Relaxed structures: SnSiO4

In SnSiO4, every Si atom was replaced by Ti or Hf. Each began in the structure of SnSiO4, and the atoms and the lattice relaxed within its symmetry.

SnSiO4 (Cc), relaxed in LDA (VASP) (doubtful: it relaxed to a cell whose proportions differ from the given one's by over 8%):
{"group": "Cc", "cell": {"a": 9.582, "b": 4.966, "c": 8.116, "beta": 113.25}, "sites": [["O", "4a", 0.198, 0.283, 0.1355], ["O", "4a", 0.2483, 0.2305, 0.5302], ["O", "4a", 0.3149, 0.2997, 0.8598], ["O", "4a", 0.4824, 0.4196, 0.2299], ["Si", "4a", 0.3144, 0.4612, 0.6812], ["Sn", "4a", 0.1919, 0.0223, 0.3133]]}

SnSiO4 (Cc), relaxed in SCAN (VASP):
{"group": "Cc", "cell": {"a": 9.629, "b": 5.01, "c": 8.769, "beta": 114.75}, "sites": [["O", "4a", 0.196, 0.3203, 0.1495], ["O", "4a", 0.2539, 0.2335, 0.5258], ["O", "4a", 0.3154, 0.2499, 0.842], ["O", "4a", 0.4815, 0.4467, 0.2357], ["Si", "4a", 0.3132, 0.4296, 0.685], ["Sn", "4a", 0.1899, 0.063, 0.3121]]}

SnSiO4 (Cc), relaxed in optB88-vdW (CP2K):
{"group": "Cc", "cell": {"a": 9.585, "b": 4.997, "c": 8.997, "beta": 116.21}, "sites": [["O", "4a", 0.1853, 0.3318, 0.1489], ["O", "4a", 0.2567, 0.2331, 0.5267], ["O", "4a", 0.3257, 0.2411, 0.8411], ["O", "4a", 0.4797, 0.4277, 0.2364], ["Si", "4a", 0.3124, 0.4282, 0.6846], ["Sn", "4a", 0.1901, 0.0663, 0.3124]]}

SnTiO4 (Cc), relaxed in r2SCAN (VASP):
{"group": "Cc", "cell": {"a": 10.021, "b": 5.942, "c": 10.191, "beta": 109.11}, "sites": [["O", "4a", 0.0069, 0.212, 0.7992], ["O", "4a", 0.1943, 0.4543, 0.2382], ["O", "4a", 0.2532, 0.0643, 0.7186], ["O", "4a", 0.2957, 0.2659, 0.9938], ["Sn", "4a", 0.3118, 0.2351, 0.1874], ["Ti", "4a", 0.188, 0.2711, 0.8128]]}

SnTiO4 (Cc), relaxed in PBEsol (GPAW):
{"group": "Cc", "cell": {"a": 10.032, "b": 5.942, "c": 10.189, "beta": 109.14}, "sites": [["O", "4a", 0.0069, 0.2112, 0.7984], ["O", "4a", 0.1953, 0.4573, 0.2377], ["O", "4a", 0.2531, 0.0614, 0.7198], ["O", "4a", 0.2949, 0.2654, 0.9938], ["Sn", "4a", 0.3119, 0.2369, 0.1875], ["Ti", "4a", 0.1879, 0.2692, 0.8128]]}

SnTiO4 (Cc), relaxed in LDA (VASP):
{"group": "Cc", "cell": {"a": 9.99, "b": 5.913, "c": 10.145, "beta": 109.11}, "sites": [["O", "4a", 0.0072, 0.2138, 0.7975], ["O", "4a", 0.1964, 0.4564, 0.2389], ["O", "4a", 0.2528, 0.063, 0.72], ["O", "4a", 0.2937, 0.2648, 0.9934], ["Sn", "4a", 0.3119, 0.2352, 0.1874], ["Ti", "4a", 0.1879, 0.2705, 0.8128]]}

SnTiO4 (Cc), relaxed in SCAN (VASP):
{"group": "Cc", "cell": {"a": 9.971, "b": 5.94, "c": 10.176, "beta": 109.36}, "sites": [["O", "4a", 0.0068, 0.2088, 0.8006], ["O", "4a", 0.193, 0.4566, 0.2364], ["O", "4a", 0.2537, 0.0609, 0.7191], ["O", "4a", 0.2969, 0.2668, 0.9942], ["Sn", "4a", 0.3114, 0.2378, 0.1873], ["Ti", "4a", 0.1883, 0.269, 0.8124]]}

SnHfO4 (Cc), relaxed in r2SCAN (VASP):
{"group": "Cc", "cell": {"a": 10.865, "b": 6.271, "c": 10.901, "beta": 109.52}, "sites": [["Hf", "4a", 0.3125, 0.2589, 0.6874], ["O", "4a", 0.2381, 0.4996, 0.2463], ["O", "4a", 0.2482, 0.2498, 0.5002], ["O", "4a", 0.2639, 0.001, 0.7554], ["O", "4a", 0.4998, 0.2848, 0.7481], ["Sn", "4a", 0.1875, 0.2409, 0.3126]]}

SnHfO4 (Cc), relaxed in PBEsol (GPAW):
{"group": "Cc", "cell": {"a": 10.863, "b": 6.272, "c": 10.92, "beta": 109.51}, "sites": [["Hf", "4a", 0.3125, 0.2594, 0.6874], ["O", "4a", 0.0005, 0.2075, 0.2477], ["O", "4a", 0.2347, 0.4989, 0.7464], ["O", "4a", 0.2474, 0.2495, 0.4995], ["O", "4a", 0.2675, 0.0023, 0.2564], ["Sn", "4a", 0.1876, 0.2402, 0.3126]]}

SnHfO4 (Cc), relaxed in LDA+U (SIESTA) (doubtful: it relaxed to a cell whose proportions differ from the given one's by over 8%):
{"group": "Cc", "cell": {"a": 9.761, "b": 5.711, "c": 10.977, "beta": 107.87}, "sites": [["Hf", "4a", 0.3109, 0.2622, 0.6838], ["O", "4a", 0.1852, 0.4522, 0.747], ["O", "4a", 0.2405, 0.2413, 0.501], ["O", "4a", 0.3239, 0.0428, 0.2606], ["O", "4a", 0.4994, 0.4, 0.7406], ["Sn", "4a", 0.19, 0.234, 0.3169]]}
